Relaxed structures: ScNbO4

Biaxial strain was applied to ScNbO4 in the (001) plane. Positive strain is tensile. The atoms and the rest of the lattice relaxed, so that the only stress is the imposed one.

ScNbO4 (P2/c), relaxed in rSCAN (VASP):
{"group": "P2/c", "cell": {"a": 4.839, "b": 5.718, "c": 5.119, "beta": 90.9}, "sites": [["Nb", "2e", 0, 0.1845, 0.25], ["O", "4g", 0.2195, 0.1065, 0.9355], ["O", "4g", 0.2654, 0.3871, 0.4086], ["Sc", "2f", 0.5, 0.3191, 0.75]]}

ScNbO4 (P2/c), -2% biaxial strain in the (001) plane, relaxed in r2SCAN (VASP):
{"group": "P2/c", "cell": {"a": 4.731, "b": 5.581, "c": 5.187, "beta": 91.55}, "sites": [["Nb", "2e", 0, 0.1814, 0.25], ["O", "4g", 0.2215, 0.1052, 0.9429], ["O", "4g", 0.2636, 0.3883, 0.4083], ["Sc", "2f", 0.5, 0.3181, 0.75]]}

ScNbO4 (P2/c), -2% biaxial strain in the (001) plane, relaxed in PBEsol (VASP):
{"group": "P2/c", "cell": {"a": 4.716, "b": 5.553, "c": 5.163, "beta": 91.61}, "sites": [["Nb", "2e", 0, 0.1812, 0.25], ["O", "4g", 0.2218, 0.105, 0.9426], ["O", "4g", 0.2644, 0.3892, 0.4089], ["Sc", "2f", 0.5, 0.3178, 0.75]]}

ScNbO4 (P2/c), -2% biaxial strain in the (001) plane, relaxed in rSCAN (VASP):
{"group": "P2/c", "cell": {"a": 4.743, "b": 5.603, "c": 5.207, "beta": 91.25}, "sites": [["Nb", "2e", 0, 0.1825, 0.25], ["O", "4g", 0.2228, 0.1061, 0.94], ["O", "4g", 0.2653, 0.3897, 0.4108], ["Sc", "2f", 0.5, 0.3199, 0.75]]}

ScNbO4 (P2/c), -1% biaxial strain in the (001) plane, relaxed in r2SCAN (VASP):
{"group": "P2/c", "cell": {"a": 4.78, "b": 5.638, "c": 5.144, "beta": 91.33}, "sites": [["Nb", "2e", 0, 0.1824, 0.25], ["O", "4g", 0.2197, 0.1055, 0.9405], ["O", "4g", 0.2637, 0.3869, 0.4074], ["Sc", "2f", 0.5, 0.318, 0.75]]}

ScNbO4 (P2/c), -1% biaxial strain in the (001) plane, relaxed in PBEsol (VASP):
{"group": "P2/c", "cell": {"a": 4.764, "b": 5.609, "c": 5.12, "beta": 91.38}, "sites": [["Nb", "2e", 0, 0.1821, 0.25], ["O", "4g", 0.2199, 0.1054, 0.9398], ["O", "4g", 0.2645, 0.3877, 0.4078], ["Sc", "2f", 0.5, 0.3179, 0.75]]}

ScNbO4 (P2/c), -1% biaxial strain in the (001) plane, relaxed in rSCAN (VASP):
{"group": "P2/c", "cell": {"a": 4.792, "b": 5.66, "c": 5.163, "beta": 91.07}, "sites": [["Nb", "2e", 0, 0.1837, 0.25], ["O", "4g", 0.2211, 0.1062, 0.9378], ["O", "4g", 0.2654, 0.3885, 0.4097], ["Sc", "2f", 0.5, 0.3193, 0.75]]}

ScNbO4 (P2/c), +1% biaxial strain in the (001) plane, relaxed in r2SCAN (VASP):
{"group": "P2/c", "cell": {"a": 4.876, "b": 5.751, "c": 5.057, "beta": 90.93}, "sites": [["Nb", "2e", 0, 0.1846, 0.25], ["O", "4g", 0.2168, 0.106, 0.9364], ["O", "4g", 0.2634, 0.3843, 0.4058], ["Sc", "2f", 0.5, 0.3168, 0.75]]}

ScNbO4 (P2/c), +1% biaxial strain in the (001) plane, relaxed in PBEsol (VASP):
{"group": "P2/c", "cell": {"a": 4.861, "b": 5.723, "c": 5.031, "beta": 90.97}, "sites": [["Nb", "2e", 0, 0.1841, 0.25], ["O", "4g", 0.2167, 0.1059, 0.9353], ["O", "4g", 0.2643, 0.3848, 0.4061], ["Sc", "2f", 0.5, 0.3167, 0.75]]}

ScNbO4 (P2/c), +1% biaxial strain in the (001) plane, relaxed in rSCAN (VASP):
{"group": "P2/c", "cell": {"a": 4.888, "b": 5.774, "c": 5.075, "beta": 90.74}, "sites": [["Nb", "2e", 0, 0.1857, 0.25], ["O", "4g", 0.2182, 0.1067, 0.9338], ["O", "4g", 0.2652, 0.386, 0.4079], ["Sc", "2f", 0.5, 0.318, 0.75]]}

ScNbO4 (P2/c), +2% biaxial strain in the (001) plane, relaxed in PBEsol (VASP):
{"group": "P2/c", "cell": {"a": 4.909, "b": 5.779, "c": 4.986, "beta": 90.78}, "sites": [["Nb", "2e", 0, 0.1853, 0.25], ["O", "4g", 0.2155, 0.106, 0.9333], ["O", "4g", 0.264, 0.3835, 0.4054], ["Sc", "2f", 0.5, 0.3157, 0.75]]}

ScNbO4 (P2/c), +2% biaxial strain in the (001) plane, relaxed in rSCAN (VASP):
{"group": "P2/c", "cell": {"a": 4.937, "b": 5.831, "c": 5.031, "beta": 90.62}, "sites": [["Nb", "2e", 0, 0.1869, 0.25], ["O", "4g", 0.217, 0.1068, 0.9322], ["O", "4g", 0.265, 0.3848, 0.4071], ["Sc", "2f", 0.5, 0.3166, 0.75]]}

ScNbO4 (P2/c), +2% biaxial strain in the (001) plane, other dimensions held, relaxed in r2SCAN (VASP):
{"group": "P2/c", "cell": {"a": 4.925, "b": 5.808, "c": 5.101, "beta": 91.16}, "sites": [["Nb", "2e", 0, 0.1826, 0.25], ["O", "4g", 0.2143, 0.1088, 0.9359], ["O", "4g", 0.2638, 0.3805, 0.4043], ["Sc", "2f", 0.5, 0.3178, 0.75]]}

ScNbO4 (P2/c), +2% biaxial strain in the (001) plane, other dimensions held, relaxed in PBEsol (VASP):
{"group": "P2/c", "cell": {"a": 4.909, "b": 5.779, "c": 5.076, "beta": 91.19}, "sites": [["Nb", "2e", 0, 0.182, 0.25], ["O", "4g", 0.2141, 0.1087, 0.9346], ["O", "4g", 0.2649, 0.3809, 0.4044], ["Sc", "2f", 0.5, 0.3179, 0.75]]}

ScNbO4 (P2/c), +2% biaxial strain in the (001) plane, other dimensions held, relaxed in rSCAN (VASP):
{"group": "P2/c", "cell": {"a": 4.937, "b": 5.831, "c": 5.118, "beta": 90.93}, "sites": [["Nb", "2e", 0, 0.1838, 0.25], ["O", "4g", 0.2157, 0.1093, 0.9332], ["O", "4g", 0.2658, 0.3822, 0.4062], ["Sc", "2f", 0.5, 0.3189, 0.75]]}
